Crystal record: Zn12SbAs7O24 (P1)

This crystal was modelled from Zn3As2O6 (P21/c) by replacing 12.5% of the As by Sb in an ordered pattern.

We optimised the atoms and lattice with plane-wave PBEsol in our DFT code. We then ran the hybrid HSE06 (our DFT code) on the result.

Computing times, on virtual CPUs of a shared AMD EPYC server
Method | k-points | One run
PBEsol (our DFT code) | 3×4×2 | 2.2 min on 2 CPUs
r2SCAN (our DFT code) | 3×4×2 | 68 s on 4 CPUs
DD-RSH-CAM (VASP) | 2×2×1 | not given
HSE06 (our DFT code) | 2×3×1 | 2 min on 4 CPUs
One run is the wall time to compute the 44-atom cell from scratch, at fixed geometry with those k-points, plus any analysis of its bands, orbitals and charges, which differs between methods. One run of DD-RSH-CAM (VASP) leaves out the run for its permittivity. Semilocal runs correct the energies, forces and stresses of HSE06 (our DFT code) for a coarse k-mesh, and a single run's time leaves them out.

Spin-orbit coupling is left out of the properties listed below, though the crystal holds Sb. The HSE06 k-mesh is coarse, which can put its gap about 0.05 eV off.

Property | PBEsol | HSE06
Band gap (eV) | 3.55 | 4.88
Formation energy (eV/atom) | −1.387 | n/a
Volume per atom (Å³) | 15.60 | n/a
Mean static permittivity | 7.8 | n/a

In PBEsol the gap is indirect; the valence edge is mainly O p. The hybrid DD-RSH-CAM in the program VASP disagrees on the band gap, giving 6.36 eV.

At 0 K, PBEsol finds no imaginary vibration at the zone centre.

The crystal is triclinic (P1). Its primitive cell in POSCAR format:
Zn12SbAs7O24
1.0
8.2936 -0.0318 -0.0214
-0.0199 5.1979 0.0121
-2.1069 0.0449 15.9241
O Zn Sb As
24 12 1 7
Direct
0.3825 0.5082 0.0434
0.6138 0.0223 0.4514
0.6213 0.4789 0.9503
0.3853 0.9823 0.5493
0.7706 0.572 0.1462
0.2218 0.0744 0.3564
0.2306 0.4225 0.8509
0.7751 0.9288 0.646
0.9176 0.0147 0.2103
0.0779 0.5125 0.2891
0.0776 0.983 0.791
0.9252 0.4868 0.7068
0.6315 0.0316 0.1084
0.3622 0.535 0.3939
0.3674 0.9631 0.8903
0.6368 0.4695 0.6065
0.5837 0.8307 0.3006
0.4202 0.3297 0.206
0.4222 0.1667 0.7007
0.5862 0.666 0.7983
0.2689 0.8181 0.1738
0.7243 0.2986 0.3285
0.7267 0.203 0.8254
0.2811 0.7025 0.6743
0.1277 0.8799 0.2595
0.8646 0.3727 0.2425
0.8715 0.13 0.7413
0.1329 0.629 0.7572
0.6055 0.3871 0.0689
0.3895 0.8905 0.4312
0.3967 0.6068 0.9272
0.6098 0.1131 0.5701
0.4862 0.9717 0.1933
0.5133 0.4701 0.313
0.517 0.0263 0.8088
0.4908 0.5286 0.6901
0.237 0.4654 0.1286
0.7413 0.9794 0.3721
0.7458 0.5206 0.8695
0.2616 0.0208 0.6304
0.8263 0.8856 0.1114
0.1662 0.3868 0.3897
0.1739 0.1137 0.8884
0.8318 0.6209 0.6091